Relaxed structures: TbRu4P12

One point defect at a time was put into TbRu4P12: P vacancy; Tb-on-Ru antisite. The perfect cell has 34 atoms. Its lattice was held, and the atoms relaxed.

TbRu4P12 (Im-3), spin-polarized, relaxed in PBEsol:
{"group": "Im-3", "cell": {"a": 8.0}, "sites": [["P", "24g", 0, 0.144, 0.3565], ["Ru", "8c", 0.25, 0.25, 0.25], ["Tb", "2a", 0, 0, 0]]}

TbRu4P12 (Im-3), spin-polarized, relaxed in r2SCAN:
{"group": "Im-3", "cell": {"a": 8.053}, "sites": [["P", "24g", 0, 0.1429, 0.3569], ["Ru", "8c", 0.25, 0.25, 0.25], ["Tb", "2a", 0, 0, 0]]}

A neutral P vacancy in TbRu4P12 (Im-3), 34-atom cell, spin-polarized, relaxed in PBEsol:
33
Lattice="0 8.0002 0 8.0002 0 0 0 0 -8.0002" pbc="T T T"
P 0.001 2.85 -6.858
P 2.873 4.004 -6.848
P 5.162 4.009 -6.841
P 0.01 5.15 -6.839
Ru 2.024 1.994 -6.013
Ru 6.025 2.022 -5.953
Ru 2.019 5.992 -5.996
Ru 6.011 6.022 -5.997
P 6.876 0.008 -5.151
P 4.019 1.144 -5.143
P 4.012 6.854 -5.149
P 1.173 7.991 -5.147
P 1.138 2.834 -4
P 6.801 2.821 -4
Tb 3.948 4.032 -4
P 1.136 5.137 -4
P 6.83 5.144 -4
P 4.019 1.144 -2.858
P 4.012 6.854 -2.851
P 1.173 7.991 -2.854
P 6.876 0.008 -2.849
Ru 2.024 1.994 -1.987
Ru 6.025 2.022 -2.048
Ru 2.019 5.992 -2.004
Ru 6.011 6.022 -2.003
P 2.873 4.004 -1.152
P 5.162 4.009 -1.159
P 0.01 5.15 -1.161
P 0.001 2.85 -1.143
P 2.584 1.093 0
P 2.879 6.869 0
P 5.173 6.984 0
Tb 7.958 7.857 0

A neutral P vacancy in TbRu4P12 (Im-3), 34-atom cell, spin-polarized, relaxed in r2SCAN:
33
Lattice="0 8.0528 0 8.0528 0 0 0 0 -8.0528" pbc="T T T"
P 0 2.87 -6.91
P 2.905 4.032 -6.899
P 5.185 4.036 -6.892
P 0.012 5.172 -6.89
Ru 2.041 2.003 -6.064
Ru 6.071 2.039 -5.974
Ru 2.035 6.029 -6.033
Ru 6.052 6.055 -6.032
P 6.931 0.004 -5.179
P 4.046 1.144 -5.166
P 4.041 6.902 -5.177
P 1.172 8.04 -5.175
P 1.152 2.867 -4.026
P 6.858 2.851 -4.026
Tb 3.984 4.075 -4.026
P 1.144 5.161 -4.026
P 6.882 5.171 -4.026
P 6.931 0.004 -2.874
P 4.046 1.144 -2.887
P 4.041 6.902 -2.875
P 1.172 8.04 -2.878
Ru 6.071 2.039 -2.079
Ru 2.041 2.003 -1.989
Ru 2.035 6.029 -2.019
Ru 6.052 6.055 -2.02
P 2.905 4.032 -1.153
P 5.185 4.036 -1.16
P 0.012 5.172 -1.163
P 0 2.87 -1.143
P 2.568 1.104 0
P 2.896 6.935 0
P 5.2 7.082 0
Tb 7.971 7.863 0
